Relaxed structures: Cs2NaVCl6

The amount of Te in Cs2NaVCl6 was varied, by putting it in place of one Cl atom in cells of 20 and 10 atoms. In each cell the atoms and the lattice relaxed.

Cs2NaVCl6 (Fm-3m), spin-polarized, relaxed in r2SCAN (our DFT code):
{"group": "Fm-3m", "cell": {"a": 10.344}, "sites": [["Cl", "24e", 0, 0, 0.2683], ["Cs", "8c", 0.25, 0.25, 0.25], ["Na", "4a", 0, 0, 0], ["V", "4b", 0, 0, 0.5]]}

Cs2NaVCl6 (Fm-3m), spin-polarized, relaxed in PBEsol (our DFT code):
{"group": "Fm-3m", "cell": {"a": 10.229}, "sites": [["Cl", "24e", 0, 0, 0.2688], ["Cs", "8c", 0.25, 0.25, 0.25], ["Na", "4a", 0, 0, 0], ["V", "4b", 0, 0, 0.5]]}

Cs2NaVCl6 (Fm-3m), spin-polarized, relaxed in MS-PBEl (VASP):
{"group": "Fm-3m", "cell": {"a": 10.622}, "sites": [["Cl", "24e", 0, 0, 0.2718], ["Cs", "8c", 0.25, 0.25, 0.25], ["Na", "4a", 0, 0, 0], ["V", "4b", 0, 0, 0.5]]}

Te substituting for Cl in Cs2NaVCl6 (Fm-3m), 8.33% Te, spin-polarized, relaxed in r2SCAN (our DFT code):
20
Lattice="0 5.2136 -5.2136 0 5.2136 5.2136 10.6059 0 0" pbc="T T T"
Cl 5.377 5.214 -2.789
Cs 2.747 2.607 -2.607
Cs 7.922 2.607 -2.607
Cl 0.023 5.214 -2.386
Te 2.728 0 0
V 5.21 0 0
Cl 7.69 0 0
Na 10.28 0 0
Cl 5.377 2.424 0
Cl 0.023 2.827 0
V 0.016 5.214 0
Cl 2.474 5.214 0
Na 5.329 5.214 0
Cl 8.182 5.214 0
Cl 0.023 7.6 0
Cl 5.377 8.003 0
Cl 0.023 5.214 2.386
Cs 2.747 2.607 2.607
Cs 7.922 2.607 2.607
Cl 5.377 5.214 2.789

Te substituting for Cl in Cs2NaVCl6 (Fm-3m), 8.33% Te, spin-polarized, relaxed in PBEsol (our DFT code):
20
Lattice="0 5.144 -5.144 0 5.144 5.144 10.4754 0 0" pbc="T T T"
Cl 5.317 5.144 -2.764
Cs 2.671 2.572 -2.572
Cs 7.858 2.572 -2.572
Cl 0.029 5.144 -2.362
Te 2.673 0 0
V 5.124 0 0
Cl 7.583 0 0
Na 10.155 0 0
Cl 5.317 2.38 0
Cl 0.029 2.782 0
V 0.028 5.144 0
Cl 2.417 5.144 0
Na 5.259 5.144 0
Cl 8.118 5.144 0
Cl 0.029 7.506 0
Cl 5.317 7.908 0
Cl 0.029 5.144 2.362
Cs 2.671 2.572 2.572
Cs 7.858 2.572 2.572
Cl 5.317 5.144 2.764

Te substituting for Cl in Cs2NaVCl6 (Fm-3m), 8.33% Te, spin-polarized, relaxed in HSE03 (our DFT code):
20
Lattice="0 5.2617 -5.2617 0 5.2617 5.2617 10.6642 0 0" pbc="T T T"
Cl 5.396 5.262 -2.833
Cs 2.764 2.631 -2.631
Cs 7.954 2.631 -2.631
Cl 0.034 5.262 -2.39
Te 2.766 0 0
V 5.241 0 0
Cl 7.711 0 0
Na 10.322 0 0
Cl 5.396 2.429 0
Cl 0.034 2.872 0
V 0.024 5.262 0
Cl 2.476 5.262 0
Na 5.366 5.262 0
Cl 8.252 5.262 0
Cl 0.034 7.651 0
Cl 5.396 8.094 0
Cl 0.034 5.262 2.39
Cs 2.764 2.631 2.631
Cs 7.954 2.631 2.631
Cl 5.396 5.262 2.833

Te substituting for Cl in Cs2NaVCl6 (Fm-3m), 16.7% Te, spin-polarized, relaxed in r2SCAN (our DFT code):
10
Lattice="0 5.2696 5.2696 5.3667 0 5.2696 5.3667 5.2696 0" pbc="T T T"
Cs 2.697 2.635 2.635
Cl 5.472 5.27 2.83
Cl 5.472 2.83 5.27
Te 2.828 5.27 5.27
V 5.312 5.27 5.27
Cl 7.805 5.27 5.27
Na 10.441 5.27 5.27
Cl 5.472 7.709 5.27
Cl 5.472 5.27 7.709
Cs 8.063 7.904 7.904

Te substituting for Cl in Cs2NaVCl6 (Fm-3m), 16.7% Te, spin-polarized, relaxed in PBEsol (our DFT code):
10
Lattice="0 5.1834 5.1834 5.321 0 5.1834 5.321 5.1834 0" pbc="T T T"
Cs 2.674 2.592 2.592
Cl 5.442 5.183 2.801
Cl 5.442 2.801 5.183
Te 2.784 5.183 5.183
V 5.234 5.183 5.183
Cl 7.73 5.183 5.183
Na 10.346 5.183 5.183
Cl 5.442 7.565 5.183
Cl 5.442 5.183 7.565
Cs 7.995 7.775 7.775

Te substituting for Cl in Cs2NaVCl6 (Fm-3m), 16.7% Te, spin-polarized, relaxed in MS-PBEl (VASP):
10
Lattice="0 5.4191 5.4191 5.4779 0 5.4191 5.4779 5.4191 0" pbc="T T T"
Cs 2.714 2.71 2.71
Cl 5.58 5.419 2.955
Cl 5.58 2.955 5.419
Te 2.934 5.419 5.419
V 5.437 5.419 5.419
Cl 7.956 5.419 5.419
Na 10.705 5.419 5.419
Cl 5.58 7.883 5.419
Cl 5.58 5.419 7.883
Cs 8.192 8.129 8.129

Te substituting for Cl in Cs2NaVCl6 (Fm-3m), 16.7% Te, spin-polarized, relaxed in HSE03 (our DFT code):
10
Lattice="0 5.3199 5.3199 5.3879 0 5.3199 5.3879 5.3199 0" pbc="T T T"
Cs 2.669 2.66 2.66
Cl 5.5 5.32 2.872
Cl 5.5 2.872 5.32
Te 2.877 5.32 5.32
V 5.355 5.32 5.32
Cl 7.83 5.32 5.32
Na 10.482 5.32 5.32
Cl 5.5 7.768 5.32
Cl 5.5 5.32 7.768
Cs 8.057 7.98 7.98
